Relaxed structures: Ti3Te

Films of Ti3Te with (111) faces were cut to different thicknesses. Each has the bulk's composition, and bare surfaces. The in-plane lattice was held at the bulk's, and all atoms relaxed.

Ti3Te (Pm-3m), relaxed in r2SCAN:
{"group": "Pm-3m", "cell": {"a": 4.128}, "sites": [["Te", "1a", 0, 0, 0], ["Ti", "3c", 0, 0.5, 0.5]]}

Ti3Te (Pm-3m), relaxed in PBEsol:
{"group": "Pm-3m", "cell": {"a": 4.084}, "sites": [["Te", "1a", 0, 0, 0], ["Ti", "3c", 0, 0.5, 0.5]]}

Ti3Te (Pm-3m), relaxed in r2SCAN+SOC:
{"group": "Pm-3m", "cell": {"a": 4.128}, "sites": [["Te", "1a", 0, 0, 0], ["Ti", "3c", 0, 0.5, 0.5]]}

The (111) surface of Ti3Te (Pm-3m), 7.1 Å film, relaxed in r2SCAN:
12
Lattice="5.8378 0 0 -2.9189 5.0557 0 0 0 17.7162" pbc="T T F"
Te 2.919 1.685 6.294
Ti 0 1.679 6.599
Ti -1.465 4.216 6.599
Ti 1.465 4.216 6.599
Ti 1.459 0.843 8.858
Ti 4.378 0.843 8.858
Te 0 3.37 8.858
Ti 2.919 3.37 8.858
Ti 2.919 0.006 11.117
Ti 1.465 2.525 11.117
Ti 4.373 2.525 11.117
Te 0 0 11.422

The (111) surface of Ti3Te (Pm-3m), 7.1 Å film, relaxed in PBEsol:
12
Lattice="5.776 0 0 -2.888 5.0021 0 0 0 17.7162" pbc="T T F"
Te 2.888 1.667 6.313
Ti 0 1.667 6.626
Ti -1.445 4.169 6.626
Ti 1.445 4.169 6.626
Ti 1.444 0.834 8.858
Ti 4.332 0.834 8.858
Te 0 3.335 8.858
Ti 2.888 3.335 8.858
Ti 2.888 0.001 11.091
Ti 1.445 2.501 11.091
Ti 4.331 2.501 11.091
Te 0 0 11.404

The (111) surface of Ti3Te (Pm-3m), 7.1 Å film, relaxed in r2SCAN+SOC:
12
Lattice="5.8381 0 0 -2.919 5.0559 0 0 0 17.7162" pbc="T T F"
Te 2.919 1.685 6.292
Ti 0 1.678 6.599
Ti -1.466 4.217 6.599
Ti 1.466 4.217 6.599
Ti 1.46 0.843 8.858
Ti 4.379 0.843 8.858
Te 0 3.371 8.858
Ti 2.919 3.371 8.858
Ti 2.919 0.007 11.117
Ti 1.466 2.524 11.117
Ti 4.372 2.524 11.117
Te 0 0 11.424

The (111) surface of Ti3Te (Pm-3m), 9.4 Å film, relaxed in r2SCAN:
16
Lattice="5.8378 0 0 -2.9189 5.0557 0 0 0 20.0743" pbc="T T F"
Te 2.919 1.685 6.208
Ti 0 1.701 6.611
Ti -1.446 4.205 6.611
Ti 1.446 4.205 6.611
Ti 1.502 0.867 8.747
Ti 4.336 0.867 8.747
Ti 2.919 3.321 8.747
Te 0 3.37 8.99
Te 0 0 11.085
Ti 2.919 0.049 11.327
Ti 1.502 2.503 11.327
Ti 4.336 2.503 11.327
Ti 0 1.67 13.463
Ti -1.473 4.221 13.463
Ti 1.473 4.221 13.463
Te 2.919 1.685 13.866

The (111) surface of Ti3Te (Pm-3m), 9.4 Å film, relaxed in PBEsol:
16
Lattice="5.776 0 0 -2.888 5.0021 0 0 0 20.0743" pbc="T T F"
Te 2.888 1.667 6.246
Ti 0 1.699 6.658
Ti -1.417 4.153 6.658
Ti 1.417 4.153 6.658
Ti 1.487 0.858 8.761
Ti 4.289 0.858 8.761
Ti 2.888 3.285 8.761
Te 0 3.335 9.015
Te 0 0 11.059
Ti 2.888 0.05 11.313
Ti 1.487 2.476 11.313
Ti 4.289 2.476 11.313
Ti 0 1.636 13.417
Ti -1.471 4.184 13.417
Ti 1.471 4.184 13.417
Te 2.888 1.667 13.829

The (111) surface of Ti3Te (Pm-3m), 9.4 Å film, relaxed in r2SCAN+SOC:
16
Lattice="5.8381 0 0 -2.919 5.0559 0 0 0 20.0743" pbc="T T F"
Te 2.919 1.685 6.211
Ti 0 1.702 6.611
Ti -1.445 4.205 6.611
Ti 1.445 4.205 6.611
Ti 1.502 0.867 8.749
Ti 4.336 0.867 8.749
Ti 2.919 3.322 8.749
Te 0 3.371 8.989
Te 0 0 11.086
Ti 2.919 0.049 11.325
Ti 1.502 2.504 11.325
Ti 4.336 2.504 11.325
Ti 0 1.668 13.463
Ti -1.474 4.222 13.463
Ti 1.474 4.222 13.463
Te 2.919 1.685 13.864

The (111) surface of Ti3Te (Pm-3m), 11.8 Å film, relaxed in r2SCAN:
20
Lattice="5.8378 0 0 -2.9189 5.0557 0 0 0 22.4324" pbc="T T F"
Te 2.919 1.685 6.191
Ti 0 1.701 6.59
Ti -1.446 4.205 6.59
Ti 1.446 4.205 6.59
Ti 1.485 0.858 8.745
Ti 4.353 0.858 8.745
Ti 2.919 3.341 8.745
Te 0 3.37 8.932
Te 0 0 11.216
Ti 2.919 0 11.216
Ti -1.459 2.528 11.216
Ti 1.459 2.528 11.216
Te 2.919 1.685 13.5
Ti 0 1.715 13.687
Ti -1.434 4.198 13.687
Ti 1.434 4.198 13.687
Ti 1.473 0.85 15.843
Ti 4.365 0.85 15.843
Ti 2.919 3.355 15.843
Te 0 3.37 16.241

The (111) surface of Ti3Te (Pm-3m), 11.8 Å film, relaxed in PBEsol:
20
Lattice="5.776 0 0 -2.888 5.0021 0 0 0 22.4324" pbc="T T F"
Te 2.888 1.667 6.238
Ti 0 1.693 6.642
Ti -1.422 4.156 6.642
Ti 1.422 4.156 6.642
Ti 1.472 0.85 8.766
Ti 4.304 0.85 8.766
Ti 2.888 3.303 8.766
Te 0 3.335 8.964
Te 0 0 11.216
Ti 2.888 0 11.216
Ti -1.444 2.501 11.216
Ti 1.444 2.501 11.216
Te 2.888 1.667 13.469
Ti 0 1.7 13.666
Ti -1.416 4.152 13.666
Ti 1.416 4.152 13.666
Ti 1.466 0.846 15.791
Ti 4.31 0.846 15.791
Ti 2.888 3.31 15.791
Te 0 3.335 16.194

The (111) surface of Ti3Te (Pm-3m), 11.8 Å film, relaxed in r2SCAN+SOC:
20
Lattice="5.8381 0 0 -2.919 5.0559 0 0 0 22.4324" pbc="T T F"
Te 2.919 1.685 6.192
Ti 0 1.701 6.59
Ti -1.446 4.205 6.59
Ti 1.446 4.205 6.59
Ti 1.485 0.857 8.747
Ti 4.353 0.857 8.747
Ti 2.919 3.341 8.747
Te 0 3.371 8.931
Te 0 0 11.216
Ti 2.919 0 11.216
Ti -1.46 2.528 11.216
Ti 1.46 2.528 11.216
Te 2.919 1.685 13.501
Ti 0 1.715 13.686
Ti -1.434 4.199 13.686
Ti 1.434 4.199 13.686
Ti 1.473 0.85 15.843
Ti 4.365 0.85 15.843
Ti 2.919 3.355 15.843
Te 0 3.371 16.24

The (111) surface of Ti3Te (Pm-3m), 14.1 Å film, relaxed in r2SCAN:
24
Lattice="5.8378 0 0 -2.9189 5.0557 0 0 0 24.7905" pbc="T T F"
Te 2.919 1.685 6.193
Ti 0 1.704 6.585
Ti -1.443 4.204 6.585
Ti 1.443 4.204 6.585
Ti 1.487 0.859 8.743
Ti 4.351 0.859 8.743
Ti 2.919 3.338 8.743
Te 0 3.37 8.934
Te 0 0 11.16
Ti 2.919 0.026 11.229
Ti 1.482 2.515 11.229
Ti 4.356 2.515 11.229
Ti 0 1.659 13.562
Te 2.919 1.685 13.63
Ti -1.482 4.226 13.562
Ti 1.482 4.226 13.562
Te 0 3.37 15.857
Ti 1.432 0.827 16.047
Ti 4.406 0.827 16.047
Ti 2.919 3.403 16.047
Ti -1.443 2.537 18.205
Ti 1.443 2.537 18.205
Ti 0 5.037 18.205
Te 0 0 18.598

The (111) surface of Ti3Te (Pm-3m), 14.1 Å film, relaxed in PBEsol:
24
Lattice="5.776 0 0 -2.888 5.0021 0 0 0 24.7905" pbc="T T F"
Te 2.888 1.667 6.251
Ti 0 1.698 6.651
Ti -1.418 4.153 6.651
Ti 1.418 4.153 6.651
Ti 1.473 0.85 8.778
Ti 4.303 0.85 8.778
Ti 2.888 3.301 8.778
Te 0 3.335 8.977
Te 0 0 11.172
Ti 2.888 0.025 11.238
Ti 1.466 2.489 11.238
Ti 4.31 2.489 11.238
Ti 0 1.642 13.553
Te 2.888 1.667 13.618
Ti -1.466 4.181 13.553
Ti 1.466 4.181 13.553
Te 0 3.335 15.814
Ti 1.415 0.817 16.012
Ti 4.361 0.817 16.012
Ti 2.888 3.368 16.012
Ti -1.418 2.516 18.14
Ti 1.418 2.516 18.14
Ti 0 4.972 18.14
Te 0 0 18.54

The (111) surface of Ti3Te (Pm-3m), 14.1 Å film, relaxed in r2SCAN+SOC:
24
Lattice="5.8381 0 0 -2.919 5.0559 0 0 0 24.7905" pbc="T T F"
Te 2.919 1.685 6.192
Ti 0 1.704 6.585
Ti -1.443 4.204 6.585
Ti 1.443 4.204 6.585
Ti 1.487 0.859 8.743
Ti 4.351 0.859 8.743
Ti 2.919 3.338 8.743
Te 0 3.371 8.933
Te 0 0 11.16
Ti 2.919 0.026 11.229
Ti 1.482 2.515 11.229
Ti 4.356 2.515 11.229
Ti 0 1.659 13.561
Te 2.919 1.685 13.631
Ti -1.482 4.226 13.561
Ti 1.482 4.226 13.561
Te 0 3.371 15.857
Ti 1.432 0.827 16.047
Ti 4.406 0.827 16.047
Ti 2.919 3.403 16.047
Ti -1.443 2.537 18.206
Ti 1.443 2.537 18.206
Ti 0 5.037 18.206
Te 0 0 18.598
